Relaxed structures: CuH

One point defect at a time was put into CuH: Cu vacancy; H interstitial; O interstitial. The perfect cell has 48 atoms. Its lattice was held, and the atoms relaxed.

CuH (P63mc), relaxed in PBEsol (VASP):
{"group": "P6_3mc", "cell": {"a": 2.82, "c": 4.484}, "sites": [["Cu", "2b", "1/3", "2/3", 0.9963], ["H", "2b", "1/3", "2/3", 0.3787]]}

A neutral Cu vacancy in CuH (P63mc), 48-atom cell, relaxed in PBEsol (VASP):
{"group": "R3", "cell": {"a": 9.769, "c": 13.452}, "sites": [["Cu", "3a", 0, 0, 0.3102], ["Cu", "3a", 0, 0, 0.6607], ["Cu", "9b", 0.0013, 0.5124, 0.3403], ["Cu", "9b", 0.0078, 0.334, 0.8309], ["Cu", "9b", 0.0084, 0.4981, 0.0022], ["Cu", "9b", 0.0084, 0.8297, 0.5065], ["Cu", "9b", 0.156, 0.667, 0.8304], ["Cu", "9b", 0.1575, 0.8163, 0.0061], ["Cu", "9b", 0.1603, 0.1558, 0.8351], ["H", "3a", 0, 0, 0.1814], ["H", "3a", 0, 0, 0.5325], ["H", "3a", 0, 0, 0.8873], ["H", "9b", 0.0013, 0.3242, 0.0362], ["H", "9b", 0.0028, 0.8425, 0.0371], ["H", "9b", 0.0059, 0.8517, 0.3783], ["H", "9b", 0.0073, 0.5074, 0.5452], ["H", "9b", 0.1634, 0.3353, 0.2079], ["H", "9b", 0.1636, 0.3419, 0.5465], ["H", "9b", 0.1686, 0.1582, 0.706]]}

A neutral H interstitial in CuH (P63mc), 48-atom cell, relaxed in PBEsol (VASP):
{"group": "R3", "cell": {"a": 9.769, "c": 13.452}, "sites": [["Cu", "9b", 0.0026, 0.3132, 0.0063], ["Cu", "9b", 0.0065, 0.7022, 0.5139], ["Cu", "9b", 0.0151, 0.1714, 0.1859], ["Cu", "9b", 0.0152, 0.8271, 0.6889], ["Cu", "9b", 0.1448, 0.6756, 0.0047], ["Cu", "9b", 0.1487, 0.4711, 0.497], ["Cu", "9b", 0.1568, 0.0003, 0.4835], ["Cu", "9b", 0.1569, 0.1561, 0.9776], ["H", "3a", 0, 0, 0.1484], ["H", "9b", 0.001, 0.8609, 0.5575], ["H", "9b", 0.0015, 0.149, 0.046], ["H", "9b", 0.0048, 0.1656, 0.3538], ["H", "9b", 0.0076, 0.837, 0.8486], ["H", "9b", 0.024, 0.3471, 0.2116], ["H", "9b", 0.0322, 0.6678, 0.7238], ["H", "9b", 0.1491, 0.6787, 0.8791], ["H", "9b", 0.1657, 0.489, 0.3687]]}

A neutral O interstitial in CuH (P63mc), 48-atom cell, relaxed in PBEsol (VASP):
49
Lattice="5.64 0 4.4839 -2.82 4.8844 4.4839 -2.82 -4.8844 4.4839" pbc="T T T"
H -1.181 -0.723 1.895
Cu 1.305 0.818 2.283
H 0.249 -1.651 3.827
H -1.534 0.748 3.937
H 1.425 0.748 3.984
Cu -1.152 -0.881 4.306
Cu -0.084 1.517 4.394
Cu 0.029 -3.221 4.47
Cu 2.911 1.464 4.464
Cu -1.454 4.005 4.503
Cu 1.55 -0.859 4.643
Cu 4.239 -0.801 4.705
H -1.651 -0.847 5.957
H -2.935 1.435 5.991
H 0.04 1.402 6.095
H -0.13 -3.269 6.155
H -2.824 -3.203 6.155
H 2.709 1.647 6.158
H -1.405 4.084 6.221
H 1.412 -0.96 6.367
Cu -0.27 -1.522 6.632
Cu -1.496 0.732 6.565
Cu -2.761 3.017 6.614
Cu 4.188 0.927 6.71
Cu -0.274 2.911 6.698
Cu 1.413 -3.234 6.754
Cu 3.054 -1.525 6.8
Cu 1.426 0.695 6.801
Cu -2.864 -1.634 6.883
Cu -4.181 0.74 6.916
H 1.45 -4.215 8.247
H -1.342 1.016 8.311
H 2.723 3.416 8.306
H -0.238 -1.788 8.389
H 0.099 3.298 8.366
H 2.9 -1.553 8.527
H 1.44 0.697 8.519
H -2.79 -1.678 8.598
H -4.252 0.807 8.612
Cu 1.25 -1.057 8.711
Cu -1.422 -0.568 8.717
Cu 2.781 1.793 8.791
Cu 2.744 -3.238 8.934
Cu 0.093 1.691 8.986
H 1.546 -0.716 10.455
O -1.446 -1.009 10.633
H 0.162 1.603 10.681
Cu 0.35 -1.659 11.112
H -1.574 -0.215 11.211
